Monoclinic Hf2SnS2Se4 from first principles

Hf2SnS2Se4 was built from Sn3S2Se4 (Cm; itself made from SnSe2 by substitution) by replacing 66.7% of the Sn by Hf in an ordered pattern.

Method
We optimised the atoms and lattice with plane-wave r2SCAN+D3(BJ) in VASP, keeping the symmetry. We then ran the hybrid HSE06@PBE (GPAW) on the result.

Computing times, on virtual CPUs of a shared server
Method | k-points | One run
r2SCAN+D3(BJ) (VASP) | 7×7×3 | not given
r2SCAN+D3(BJ) (GPAW) | 7×7×3 | 9.5 min on 8 CPUs
r2SCAN+rVV10 (VASP) | 7×7×3 | not given
HSE06@PBE (GPAW) | 4×4×2 | 14 min on 2 CPUs
One run is the wall time to compute the 9-atom cell from scratch, at fixed geometry with those k-points, plus any analysis of its bands, orbitals and charges, which differs between methods.

The HSE06@PBE k-mesh misses a band edge, which was reached by a step of 0.21 eV along the r2SCAN+D3(BJ) bands. The formation energy's elemental references include the S8 molecule.

Structure
The crystal is monoclinic (Cm). Its primitive cell in JSON:
{"lattice_angstrom": [[6.9892, -1.8594, 0.0966], [6.9892, 1.8594, 0.0966], [-2.4976, 0.0, 8.5352]], "species": ["S", "S", "Se", "Se", "Se", "Se", "Hf", "Hf", "Sn"], "fractional": [[0.8139, 0.8139, 0.8557], [0.1426, 0.1426, 0.5257], [0.1927, 0.1927, 0.1454], [0.5344, 0.5344, 0.8072], [0.8569, 0.8569, 0.4645], [0.4656, 0.4656, 0.1929], [0.0021, 0.0021, 0.9996], [0.6558, 0.6558, 0.3413], [0.336, 0.336, 0.6678]]}

Stability
At 0 K, the machine-learned potential SevenNet-l3i5+D3(BJ) finds no imaginary vibration in a supercell of 72 atoms. Its r2SCAN+D3(BJ) energy of mixing from Sn3S2Se4 and Hf3S2Se4 in the Cm structure is +44 meV/atom.

Properties
Band gap (eV): r2SCAN+D3(BJ) gives 0.76, HSE06@PBE gives 1.15
Formation energy (eV/atom): r2SCAN+D3(BJ) gives −1.230
Volume per atom (Å³): r2SCAN+D3(BJ) gives 24.75
Harmonic-mean hole mass (m_e): r2SCAN+D3(BJ) gives 0.46

In r2SCAN+D3(BJ) the gap is indirect; the valence edge is mainly Se p; the conduction edge is mainly Hf d, Sn s and Se p. PBE+D3(BJ) in the program GPAW disagrees on the band gap, giving 0.33 eV. Local-orbital AM05 in the program SIESTA disagrees on the band gap, giving 0.42 eV.